Trigonal InGa5TlSb7 from first principles

This crystal was built from InGa5AlAs7 (R3m; itself made from GaAs by substitution) by replacing As by Sb, then replacing Al by Tl.

Method
r2SCAN: meta-GGA DFT (our DFT code), gave the structure
PBEsol: plane-wave DFT (our DFT code), relaxed for itself
PET-OMat-S+D3(BJ): machine-learned potential, relaxed for itself

Computing times, on virtual CPUs of a shared AMD EPYC server
Method | k-points | One run
r2SCAN (our DFT code) | 6×6×6 | 1.8 min on 2 CPUs
PBEsol (our DFT code) | 6×6×6 | 2 min on 1 CPU
r2SCAN+SOC (our DFT code) | 6×6×6 | 97 s on 8 CPUs
HSE06 (our DFT code) | 4×4×4 | 74 s on 6 CPUs
HSE12s (our DFT code) | 4×4×4 | 92 s on 6 CPUs
PET-OMat-S+D3(BJ) | n/a | under 1 s on 1 CPU
One run is the wall time to compute the 14-atom cell from scratch, at fixed geometry with those k-points, plus any analysis of its bands, orbitals and charges, which differs between methods. Semilocal runs correct the energies, forces and stresses of HSE06 (our DFT code) and HSE12s (our DFT code) for a coarse k-mesh, and a single run's time leaves them out.

Properties
Formation energy (eV/atom): r2SCAN gives −0.158, PBEsol gives −0.046, PET-OMat-S+D3(BJ) gives −0.014
Volume per atom (Å³): r2SCAN gives 30.93, PBEsol gives 30.53, PET-OMat-S+D3(BJ) gives 30.82
Bulk modulus (GPa): PBEsol gives 47, PET-OMat-S+D3(BJ) gives 46
Shear modulus (GPa): PBEsol gives 24, PET-OMat-S+D3(BJ) gives 23

It has no band gap in r2SCAN. It has none in HSE06 or HSE12s either. GAM in the program VASP disagrees on the volume per atom, giving 33.99 Å³.

Stability
At 0 K, r2SCAN finds no imaginary vibration at the zone centre, though PET-OMat-S+D3(BJ) finds a vibration that is very soft or unstable.

Structure
The crystal is trigonal (R3m). Its primitive cell in POSCAR format:
InGa5TlSb7
1.0
-4.4361 0 0
2.2181 -3.8418 0
2.2181 1.2806 25.405
Tl Ga Sb In
1 5 7 1
Direct
0.4236 0.7118 0.1353
0.9931 0.9965 0.9896
0.5678 0.2839 0.8518
0.1429 0.5714 0.7143
0.7177 0.8589 0.5766
0.2925 0.1463 0.4388
0.9232 0.9616 0.8848
0.4981 0.249 0.7471
0.073 0.5365 0.6095
0.6478 0.8239 0.4717
0.2228 0.1114 0.3342
0.7876 0.3938 0.1814
0.3484 0.6742 0.0226
0.8615 0.4308 0.2923